Relaxed structures: HfWN2

Superlattices of HfWN2 and ZrWN2 were built with (0001) interfaces. Each has n planes of Hf and then n of Zr, and n was varied. Indices refer to the conventional cell of the ordered crystal (P-6m2). Each stands free: its atoms and lattice relaxed, so the two kinds of layer share one in-plane lattice. The two pure crystals are given unstrained, in the same structure.

HfZrW2N4 (P-6m2), 2 + 2 superlattice, relaxed in PBEsol (VASP):
{"group": "P-6m2", "cell": {"a": 2.925, "c": 23.473}, "sites": [["Hf", "2i", "2/3", "1/3", 0.3758], ["N", "2h", "1/3", "2/3", 0.056], ["N", "2h", "1/3", "2/3", 0.1956], ["N", "2h", "1/3", "2/3", 0.3085], ["N", "2h", "1/3", "2/3", 0.4431], ["W", "1e", "2/3", "1/3", 0], ["W", "1f", "2/3", "1/3", 0.5], ["W", "2i", "2/3", "1/3", 0.2515], ["Zr", "2i", "2/3", "1/3", 0.1258]]}

ZrWN2 (P-6m2), relaxed in PBEsol (VASP):
{"group": "P-6m2", "cell": {"a": 2.931, "c": 5.9}, "sites": [["N", "2h", "1/3", "2/3", 0.2227], ["W", "1e", "2/3", "1/3", 0], ["Zr", "1f", "2/3", "1/3", 0.5]]}
